Relaxed structures: Al6O

The amount of Cl in Al6O was varied, by putting it in place of one O atom in cells of 56 and 28 atoms. In each cell the atoms and the lattice relaxed.

Cl substituting for O in Al6O (R-3m), 12.5% Cl, relaxed in r2SCAN (VASP):
{"group": "R3m", "cell": {"a": 14.714, "c": 19.155}, "sites": [["Al", "9b", 0.0609, 0.1218, 0.1053], ["Al", "9b", 0.063, 0.126, 0.3581], ["Al", "9b", 0.0976, 0.1952, 0.9725], ["Al", "9b", 0.1054, 0.2107, 0.2243], ["Al", "9b", 0.1216, 0.0608, 0.8904], ["Al", "9b", 0.1402, 0.0701, 0.6389], ["Al", "9b", 0.193, 0.0965, 0.0232], ["Al", "9b", 0.2115, 0.1057, 0.7716], ["Al", "18c", 0.0263, 0.2634, 0.6901], ["Al", "18c", 0.0462, 0.2725, 0.4386], ["Al", "18c", 0.099, 0.4074, 0.9735], ["Al", "18c", 0.1057, 0.3933, 0.2232], ["Cl", "3a", 0, 0, 0.4719], ["O", "3a", 0, 0, 0.6322], ["O", "9b", 0.1668, 0.3335, 0.7022], ["O", "9b", 0.168, 0.336, 0.9614]]}

Cl substituting for O in Al6O (R-3m), 12.5% Cl, relaxed in PBEsol (Quantum ESPRESSO):
{"group": "R3m", "cell": {"a": 14.687, "c": 19.143}, "sites": [["Al", "9b", 0.0612, 0.1223, 0.1052], ["Al", "9b", 0.0626, 0.1251, 0.358], ["Al", "9b", 0.0975, 0.195, 0.9722], ["Al", "9b", 0.1052, 0.2104, 0.2242], ["Al", "9b", 0.1221, 0.0611, 0.8903], ["Al", "9b", 0.1407, 0.0703, 0.639], ["Al", "9b", 0.1926, 0.0963, 0.0233], ["Al", "9b", 0.2123, 0.1061, 0.7719], ["Al", "18c", 0.026, 0.2636, 0.6905], ["Al", "18c", 0.045, 0.2707, 0.4384], ["Al", "18c", 0.0989, 0.4076, 0.9732], ["Al", "18c", 0.1055, 0.3938, 0.2233], ["Cl", "3a", 0, 0, 0.4719], ["O", "3a", 0, 0, 0.6322], ["O", "9b", 0.1668, 0.3337, 0.7044], ["O", "9b", 0.168, 0.336, 0.9594]]}

Cl substituting for O in Al6O (R-3m), 25% Cl, relaxed in r2SCAN (VASP):
{"group": "R3m", "cell": {"a": 7.336, "c": 38.39}, "sites": [["Al", "9b", 0.0513, 0.5257, 0.8478], ["Al", "9b", 0.0522, 0.5261, 0.3483], ["Al", "9b", 0.0886, 0.5443, 0.723], ["Al", "9b", 0.0909, 0.5455, 0.2223], ["Al", "9b", 0.1932, 0.3863, 0.9892], ["Al", "9b", 0.2074, 0.4149, 0.4887], ["Al", "9b", 0.2118, 0.4237, 0.6146], ["Al", "9b", 0.2128, 0.4256, 0.1159], ["Cl", "3a", 0, 0, 0.7634], ["O", "3a", 0, 0, 0.1868], ["O", "3a", 0, 0, 0.3159], ["O", "3a", 0, 0, 0.684]]}

Cl substituting for O in Al6O (R-3m), 25% Cl, relaxed in PBEsol (Quantum ESPRESSO):
{"group": "R3m", "cell": {"a": 7.311, "c": 38.427}, "sites": [["Al", "9b", 0.0523, 0.5262, 0.3442], ["Al", "9b", 0.0828, 0.5414, 0.8448], ["Al", "9b", 0.0887, 0.5444, 0.7187], ["Al", "9b", 0.0907, 0.5453, 0.2174], ["Al", "9b", 0.1919, 0.3838, 0.4856], ["Al", "9b", 0.1921, 0.3842, 0.9849], ["Al", "9b", 0.2101, 0.4202, 0.6103], ["Al", "9b", 0.2111, 0.4222, 0.1111], ["Cl", "3a", 0, 0, 0.2363], ["O", "3a", 0, 0, 0.3155], ["O", "3a", 0, 0, 0.6851], ["O", "3a", 0, 0, 0.8123]]}
